Relaxed structures: Zn3InGaO6

In Zn3InGaO6, one In atom in 4 was replaced by Cd or Sn. All runs used one cell of 44 atoms, in which the atoms and the lattice relaxed.

Cd substituting for In in Zn3InGaO6 (R3m), 1 in 4, spin-polarized, relaxed in PBEsol:
{"group": "R3m", "cell": {"a": 6.578, "c": 41.477}, "sites": [["Cd", "3a", 0, 0, 0.0012], ["Ga", "3a", 0, 0, 0.1369], ["Ga", "9b", 0.1667, 0.3334, 0.4702], ["In", "9b", 0.0001, 0.5001, 0.0012], ["O", "3a", 0, 0, 0.0894], ["O", "3a", 0, 0, 0.1846], ["O", "3a", 0, 0, 0.308], ["O", "3a", 0, 0, 0.6945], ["O", "3a", 0, 0, 0.8042], ["O", "3a", 0, 0, 0.9132], ["O", "9b", 0, 0.5, 0.1847], ["O", "9b", 0, 0.5, 0.913], ["O", "9b", 0.0001, 0.5001, 0.804], ["O", "9b", 0.011, 0.5055, 0.3079], ["O", "9b", 0.1668, 0.3335, 0.423], ["O", "9b", 0.1721, 0.3441, 0.028], ["Zn", "3a", 0, 0, 0.2612], ["Zn", "3a", 0, 0, 0.7412], ["Zn", "3a", 0, 0, 0.8655], ["Zn", "9b", 0.0001, 0.5001, 0.8656], ["Zn", "9b", 0.0005, 0.5002, 0.2613], ["Zn", "9b", 0.1669, 0.3338, 0.0745]]}

Sn substituting for In in Zn3InGaO6 (R3m), 1 in 4, relaxed in PBEsol:
{"group": "R3m", "cell": {"a": 6.597, "c": 41.368}, "sites": [["Ga", "3a", 0, 0, 0.1372], ["Ga", "9b", 0.0001, 0.5001, 0.1369], ["In", "9b", 0.1667, 0.3334, 0.3345], ["O", "3a", 0, 0, 0.0894], ["O", "3a", 0, 0, 0.1849], ["O", "3a", 0, 0, 0.3093], ["O", "3a", 0, 0, 0.6934], ["O", "3a", 0, 0, 0.8035], ["O", "3a", 0, 0, 0.9131], ["O", "9b", 0.0007, 0.5004, 0.1847], ["O", "9b", 0.0129, 0.5065, 0.6939], ["O", "9b", 0.1667, 0.3334, 0.4222], ["O", "9b", 0.1667, 0.3335, 0.2472], ["O", "9b", 0.1668, 0.3335, 0.1367], ["O", "9b", 0.1733, 0.3465, 0.6421], ["Sn", "3a", 0, 0, 0.0013], ["Zn", "3a", 0, 0, 0.2611], ["Zn", "3a", 0, 0, 0.7414], ["Zn", "3a", 0, 0, 0.8653], ["Zn", "9b", 0.0014, 0.5007, 0.7421], ["Zn", "9b", 0.1668, 0.3335, 0.1992], ["Zn", "9b", 0.1675, 0.335, 0.5937]]}
